Relaxed structures: ScInN2

One point defect at a time was put into ScInN2: N vacancy (next to 6 Sc); Li interstitial. The perfect cell has 24 atoms. Its lattice was held, and the atoms relaxed.

ScInN2 (Pmmm), relaxed in r2SCAN:
{"group": "Pmmm", "cell": {"a": 3.246, "b": 4.585, "c": 9.68}, "sites": [["In", "1a", 0, 0, 0], ["In", "2t", 0.5, 0.5, 0.172], ["N", "1d", 0.5, 0, 0.5], ["N", "1e", 0, 0.5, 0], ["N", "2r", 0, 0.5, 0.3421], ["N", "2s", 0.5, 0, 0.173], ["Sc", "1h", 0.5, 0.5, 0.5], ["Sc", "2q", 0, 0, 0.3356]]}

ScInN2 (Pmmm), relaxed in r2SCAN+D3(BJ):
{"group": "Pmmm", "cell": {"a": 3.234, "b": 4.567, "c": 9.644}, "sites": [["In", "1a", 0, 0, 0], ["In", "2t", 0.5, 0.5, 0.172], ["N", "1d", 0.5, 0, 0.5], ["N", "1e", 0, 0.5, 0], ["N", "2r", 0, 0.5, 0.3421], ["N", "2s", 0.5, 0, 0.173], ["Sc", "1h", 0.5, 0.5, 0.5], ["Sc", "2q", 0, 0, 0.3356]]}

A neutral N vacancy (next to 6 Sc) in ScInN2 (Pmmm), 24-atom cell, relaxed in r2SCAN:
{"group": "Fmmm", "cell": {"a": 6.492, "b": 9.169, "c": 19.361}, "sites": [["In", "8d", 0.25, 0, 0.25], ["In", "16m", 0, 0.2477, 0.3364], ["N", "4a", 0, 0, 0], ["N", "8f", 0.25, 0.25, 0.25], ["N", "8i", 0, 0, 0.1642], ["N", "8i", 0, 0, 0.3365], ["N", "16j", 0.25, 0.25, 0.079], ["Sc", "8h", 0, 0.2394, 0], ["Sc", "16n", 0.2412, 0, 0.0854]]}

A neutral N vacancy (next to 6 Sc) in ScInN2 (Pmmm), 24-atom cell, relaxed in PBEsol:
{"group": "Fmmm", "cell": {"a": 6.467, "b": 9.131, "c": 19.274}, "sites": [["In", "8d", 0.25, 0, 0.25], ["In", "16m", 0, 0.2478, 0.3368], ["N", "4a", 0, 0, 0], ["N", "8f", 0.25, 0.25, 0.25], ["N", "8i", 0, 0, 0.1637], ["N", "8i", 0, 0, 0.3373], ["N", "16j", 0.25, 0.25, 0.0783], ["Sc", "8h", 0, 0.2391, 0], ["Sc", "16n", 0.2408, 0, 0.0853]]}

A neutral N vacancy (next to 6 Sc) in ScInN2 (Pmmm), 24-atom cell, relaxed in r2SCAN+D3(BJ):
{"group": "Fmmm", "cell": {"a": 6.468, "b": 9.134, "c": 19.288}, "sites": [["In", "8d", 0.25, 0, 0.25], ["In", "16m", 0, 0.2478, 0.3364], ["N", "4a", 0, 0, 0], ["N", "8f", 0.25, 0.25, 0.25], ["N", "8i", 0, 0, 0.1643], ["N", "8i", 0, 0, 0.3365], ["N", "16j", 0.25, 0.25, 0.079], ["Sc", "8h", 0, 0.2397, 0], ["Sc", "16n", 0.2414, 0, 0.0853]]}

A neutral Li interstitial in ScInN2 (Pmmm), 24-atom cell, relaxed in r2SCAN:
{"group": "Fmm2", "cell": {"a": 6.492, "b": 19.361, "c": 9.169}, "sites": [["In", "8c", 0, 0.0852, 0.0081], ["In", "8c", 0, 0.0988, 0.515], ["In", "8d", 0.2296, 0, 0.7402], ["Li", "4a", 0, 0, 0.3895], ["N", "8c", 0, 0.0829, 0.2623], ["N", "8c", 0, 0.0869, 0.7573], ["N", "8c", 0, 0.2499, 0.2609], ["N", "8d", 0.2481, 0, 0.5003], ["N", "16e", 0.2453, 0.1716, 0.0106], ["Sc", "8c", 0, 0.2476, 0.0108], ["Sc", "16e", 0.2479, 0.1699, 0.2612]]}

A neutral Li interstitial in ScInN2 (Pmmm), 24-atom cell, relaxed in PBEsol:
{"group": "Fmm2", "cell": {"a": 6.467, "b": 19.274, "c": 9.131}, "sites": [["In", "8c", 0, 0.0856, 0.0083], ["In", "8c", 0, 0.0995, 0.5148], ["In", "8d", 0.229, 0, 0.7398], ["Li", "4a", 0, 0, 0.3899], ["N", "8c", 0, 0.0835, 0.2623], ["N", "8c", 0, 0.0876, 0.7575], ["N", "8c", 0, 0.25, 0.261], ["N", "8d", 0.249, 0, 0.4999], ["N", "16e", 0.2452, 0.1725, 0.0106], ["Sc", "8c", 0, 0.2477, 0.0109], ["Sc", "16e", 0.2479, 0.17, 0.2612]]}

A neutral Li interstitial in ScInN2 (Pmmm), 24-atom cell, relaxed in r2SCAN+D3(BJ):
{"group": "Fmm2", "cell": {"a": 6.468, "b": 19.288, "c": 9.134}, "sites": [["In", "8c", 0, 0.0853, 0.0082], ["In", "8c", 0, 0.0986, 0.5149], ["In", "8d", 0.2297, 0, 0.7404], ["Li", "4a", 0, 0, 0.3891], ["N", "8c", 0, 0.0828, 0.2621], ["N", "8c", 0, 0.0869, 0.7576], ["N", "8c", 0, 0.2499, 0.2609], ["N", "8d", 0.2477, 0, 0.5002], ["N", "16e", 0.2453, 0.1716, 0.0106], ["Sc", "8c", 0, 0.2478, 0.0108], ["Sc", "16e", 0.2479, 0.1698, 0.2612]]}
